Computed properties of AuTaO3 (R-3c)

This crystal was built from AgTaO3 (R-3c) by replacing Ag by Au.

How was it computed?
Structure relaxed by HSE06 in our DFT code. Relaxed separately: r2SCAN (our DFT code) and the machine-learned potential SevenNet-l3i5+D3(BJ).

Computing times, on virtual CPUs of a shared AMD EPYC server
Method | k-points | One run
HSE06 (our DFT code) | 6×6×6 | 32 s on 4 CPUs
r2SCAN (our DFT code) | 6×6×6 | 24 s on 1 CPU
r2SCAN+rVV10 (VASP) | 6×6×6 | not given
DD-RSH-CAM (our DFT code) | 4×4×4 | 66 s on 1 CPU
SevenNet-l3i5+D3(BJ) | n/a | under 1 s on 1 CPU
One run is the wall time to compute the 10-atom cell from scratch, at fixed geometry with those k-points, plus any analysis of its bands, orbitals and charges, which differs between methods. One run of DD-RSH-CAM (our DFT code) leaves out the run for its permittivity.

Where are the atoms?
The crystal is trigonal (R-3c). Its primitive cell in extended XYZ format, in Å:
10
Lattice="2.7391 1.5814 4.6803 -2.7391 1.5814 4.6803 0 -3.1629 4.6803" pbc="T T T"
O -0.351 -1.581 5.85
O 0.351 1.581 8.19
O 1.545 0.486 5.85
O -1.545 -0.486 8.19
O -1.194 1.095 5.85
O 1.194 -1.095 8.19
Au 0 0 10.531
Au 0 0 3.51
Ta 0 0 7.02
Ta 0 0 0

Ta has 6 O at 2.00 Å; Au has 3 O at 2.39 Å.

What does the calculation predict?
Band gap (eV): HSE06 gives 2.09, r2SCAN gives 1.11
Formation energy (eV/atom): HSE06 gives −1.734, r2SCAN gives −1.877, SevenNet-l3i5+D3(BJ) gives −1.711
Volume per atom (Å³): HSE06 gives 12.16, r2SCAN gives 12.18, SevenNet-l3i5+D3(BJ) gives 12.32
Harmonic-mean electron mass (m_e): r2SCAN gives 0.424
Harmonic-mean hole mass (m_e): r2SCAN gives 1.26
Highest TO phonon at Γ (cm⁻¹): HSE06 gives 902, r2SCAN gives 881, SevenNet-l3i5+D3(BJ) gives 831

In HSE06 the gap is indirect. The hybrid DD-RSH-CAM in our DFT code disagrees on the band gap, giving 2.64 eV.

What is known of its stability?
At 0 K, HSE06 finds it unstable, with imaginary vibration at the zone centre (down to 66i cm⁻¹).